Relaxed structures: Sn2Ge3

In Sn2Ge3, one Sn atom in 12 (next to 2 Ge and 2 Sn) was replaced by Sb or Bi. All runs used one cell of 30 atoms, in which the atoms and the lattice relaxed.

Sn2Ge3 (C2), relaxed in r2SCAN:
{"group": "C2", "cell": {"a": 13.47, "b": 6.044, "c": 9.513, "beta": 134.83}, "sites": [["Ge", "4c", 0.1138, 0.3021, 0.4136], ["Ge", "4c", 0.2008, 0.7831, 0.7919], ["Ge", "4c", 0.2082, 0.0654, 0.317], ["Sn", "2a", 0, 0.8317, 0], ["Sn", "2b", 0, 0.0494, 0.5], ["Sn", "4c", 0.1009, 0.5339, 0.8974]]}

Sn2Ge3 (C2), relaxed in PBEsol:
{"group": "C2", "cell": {"a": 13.438, "b": 6.033, "c": 9.492, "beta": 134.81}, "sites": [["Ge", "4c", 0.1138, 0.302, 0.4137], ["Ge", "4c", 0.2005, 0.7831, 0.7918], ["Ge", "4c", 0.2084, 0.0654, 0.3172], ["Sn", "2a", 0, 0.8323, 0], ["Sn", "2b", 0, 0.0496, 0.5], ["Sn", "4c", 0.1008, 0.5336, 0.8977]]}

Sn2Ge3 (C2), relaxed in HSE06:
{"group": "C2", "cell": {"a": 13.472, "b": 6.044, "c": 9.516, "beta": 134.83}, "sites": [["Ge", "4c", 0.1133, 0.302, 0.4132], ["Ge", "4c", 0.2008, 0.7837, 0.7921], ["Ge", "4c", 0.208, 0.0649, 0.3165], ["Sn", "2a", 0, 0.8308, 0], ["Sn", "2b", 0, 0.0494, 0.5], ["Sn", "4c", 0.1009, 0.5344, 0.8974]]}

Sb substituting for Sn (next to 2 Ge and 2 Sn) in Sn2Ge3 (C2), 1 in 12, relaxed in r2SCAN:
30
Lattice="-6.7381 0 6.7589 6.7762 0 6.797 -6.7572 9.0932 -0.019" pbc="T T T"
Sn -2.05 3.242 0.702
Ge -4.11 4.756 1.388
Ge 0.691 0.396 2.14
Ge -1.243 1.819 2.795
Sn -3.369 0.306 3.379
Sn -3.369 6.36 3.379
Ge -5.5 7.888 3.944
Ge -0.67 3.45 4.596
Ge -7.409 6.443 4.605
Ge -9.369 7.775 5.318
Ge -2.628 4.756 5.371
Sn 2.106 0.164 6.075
Sn -4.689 3.242 6.057
Sb 0.019 2.002 6.778
Sn -6.738 5.04 6.759
Sn 0.019 8.079 6.778
Sn -2.068 0.164 7.481
Sn -2.038 6.284 7.464
Ge -4.094 1.737 8.168
Ge -4.107 7.775 8.2
Ge -6.067 6.443 8.913
Ge 0.708 3.45 8.96
Ge -1.25 4.868 9.567
Ge -7.977 7.888 9.574
Sn -3.35 3.327 10.157
Ge -5.45 4.868 10.748
Ge 1.281 1.819 10.761
Ge -0.653 0.396 11.416
Ge -2.606 1.737 12.147
Sn -4.662 6.284 12.851

Sb substituting for Sn (next to 2 Ge and 2 Sn) in Sn2Ge3 (C2), 1 in 12, relaxed in PBEsol:
30
Lattice="-6.7237 0 6.7434 6.7606 0 6.7803 -6.7421 9.0715 -0.0184" pbc="T T T"
Sn -2.039 3.233 0.702
Ge -4.097 4.743 1.384
Ge 0.693 0.395 2.136
Ge -1.238 1.813 2.792
Sn -3.362 0.309 3.372
Sn -3.362 6.346 3.372
Ge -5.486 7.868 3.934
Ge -0.668 3.442 4.587
Ge -7.393 6.426 4.591
Ge -9.351 7.756 5.303
Ge -2.627 4.743 5.359
Sn -4.685 3.233 6.041
Sn 2.098 0.161 6.063
Sn -6.724 5.034 6.743
Sb 0.018 1.998 6.762
Sn 0.018 8.063 6.762
Sn -2.032 6.27 7.443
Sn -2.061 0.161 7.461
Ge -4.082 1.734 8.146
Ge -4.097 7.756 8.184
Ge 0.705 3.442 8.937
Ge -6.055 6.426 8.896
Ge -1.25 4.856 9.542
Ge -7.962 7.868 9.553
Sn -3.343 3.32 10.134
Ge 1.275 1.813 10.732
Ge -5.436 4.856 10.725
Ge -0.656 0.395 11.388
Ge -2.605 1.734 12.121
Sn -4.654 6.27 12.824

Sb substituting for Sn (next to 2 Ge and 2 Sn) in Sn2Ge3 (C2), 1 in 12, relaxed in HSE06:
30
Lattice="-6.7415 0 6.7618 6.7774 0 6.7977 -6.7595 9.0933 -0.0179" pbc="T T T"
Sn -2.049 3.245 0.703
Ge -4.11 4.759 1.387
Ge 0.692 0.393 2.138
Ge -1.246 1.818 2.794
Sn -3.371 0.307 3.381
Sn -3.371 6.36 3.381
Ge -5.499 7.887 3.949
Ge -0.67 3.446 4.603
Ge -7.413 6.44 4.611
Ge -9.374 7.779 5.323
Ge -2.632 4.759 5.375
Sn 2.104 0.168 6.077
Sn -4.692 3.245 6.058
Sb 0.018 1.996 6.78
Sn -6.742 5.035 6.762
Sn 0.018 8.074 6.78
Sn -2.069 0.168 7.483
Sn -2.04 6.288 7.466
Ge -4.095 1.741 8.169
Ge -4.109 7.779 8.201
Ge -6.07 6.44 8.913
Ge 0.706 3.446 8.956
Ge -1.255 4.868 9.566
Ge -7.984 7.887 9.574
Sn -3.353 3.327 10.161
Ge 1.282 1.818 10.765
Ge -5.45 4.868 10.756
Ge -0.656 0.393 11.422
Ge -2.611 1.741 12.152
Sn -4.666 6.288 12.856

Bi substituting for Sn (next to 2 Ge and 2 Sn) in Sn2Ge3 (C2), 1 in 12, relaxed in r2SCAN:
30
Lattice="-6.7353 0 6.7712 6.7825 0 6.8184 -6.7589 9.1136 -0.0236" pbc="T T T"
Sn -2.06 3.243 0.683
Ge -4.102 4.776 1.395
Ge 0.68 0.403 2.15
Ge -1.258 1.831 2.78
Sn -3.368 0.304 3.386
Sn -3.368 6.381 3.386
Ge -5.501 7.903 3.942
Ge -0.691 3.49 4.543
Ge -7.415 6.466 4.626
Ge -9.388 7.784 5.33
Ge -2.633 4.776 5.377
Sn 2.146 0.128 6.076
Sn -4.675 3.243 6.088
Bi 0.024 2.018 6.795
Sn -6.735 5.047 6.771
Sn 0.024 8.103 6.795
Sn -2.099 0.128 7.513
Sn -2.015 6.284 7.488
Ge -4.094 1.732 8.2
Ge -4.082 7.784 8.212
Ge -6.055 6.466 8.916
Ge 0.738 3.49 9.046
Ge -1.236 4.885 9.614
Ge -7.969 7.903 9.6
Sn -3.344 3.331 10.18
Ge -5.452 4.885 10.747
Ge 1.305 1.831 10.81
Ge -0.633 0.403 11.439
Ge -2.594 1.732 12.161
Sn -4.673 6.284 12.873

Bi substituting for Sn (next to 2 Ge and 2 Sn) in Sn2Ge3 (C2), 1 in 12, relaxed in PBEsol:
30
Lattice="-6.7233 0 6.7556 6.7666 0 6.7988 -6.745 9.0939 -0.0216" pbc="T T T"
Sn -2.05 3.235 0.684
Ge -4.09 4.765 1.39
Ge 0.681 0.402 2.146
Ge -1.254 1.824 2.778
Sn -3.362 0.306 3.378
Sn -3.362 6.369 3.378
Ge -5.49 7.884 3.932
Ge -0.69 3.484 4.536
Ge -7.401 6.45 4.614
Ge -9.372 7.766 5.316
Ge -2.634 4.765 5.366
Sn 2.139 0.125 6.062
Sn -4.673 3.235 6.072
Bi 0.022 2.013 6.777
Sn -6.723 5.039 6.756
Sn 0.022 8.09 6.777
Sn -2.096 0.125 7.493
Sn -2.011 6.273 7.466
Ge -4.085 1.73 8.178
Ge -4.074 7.766 8.195
Ge -6.046 6.45 8.898
Ge 0.734 3.484 9.019
Ge -1.24 4.874 9.586
Ge -7.956 7.884 9.58
Sn -3.34 3.326 10.155
Ge -5.44 4.874 10.724
Ge 1.297 1.824 10.777
Ge -0.638 0.402 11.409
Ge -2.595 1.73 12.132
Sn -4.669 6.273 12.845

Bi substituting for Sn (next to 2 Ge and 2 Sn) in Sn2Ge3 (C2), 1 in 12, relaxed in HSE06:
30
Lattice="-6.7373 0 6.7732 6.7825 0 6.8185 -6.7599 9.1141 -0.0226" pbc="T T T"
Sn -2.06 3.246 0.684
Ge -4.101 4.78 1.393
Ge 0.68 0.4 2.148
Ge -1.261 1.83 2.779
Sn -3.369 0.304 3.387
Sn -3.369 6.381 3.387
Ge -5.5 7.902 3.946
Ge -0.691 3.486 4.552
Ge -7.417 6.463 4.631
Ge -9.392 7.789 5.334
Ge -2.636 4.78 5.381
Sn 2.145 0.132 6.077
Sn -4.678 3.246 6.089
Bi 0.023 2.012 6.796
Sn -6.737 5.042 6.773
Sn 0.023 8.099 6.796
Sn -2.099 0.132 7.515
Sn -2.017 6.289 7.488
Ge -4.094 1.735 8.2
Ge -4.083 7.789 8.212
Ge -6.057 6.463 8.915
Ge 0.736 3.486 9.04
Ge -1.241 4.885 9.611
Ge -7.975 7.902 9.6
Sn -3.346 3.332 10.182
Ge 1.306 1.83 10.813
Ge -5.451 4.885 10.754
Ge -0.635 0.4 11.444
Ge -2.598 1.735 12.165
Sn -4.676 6.289 12.877
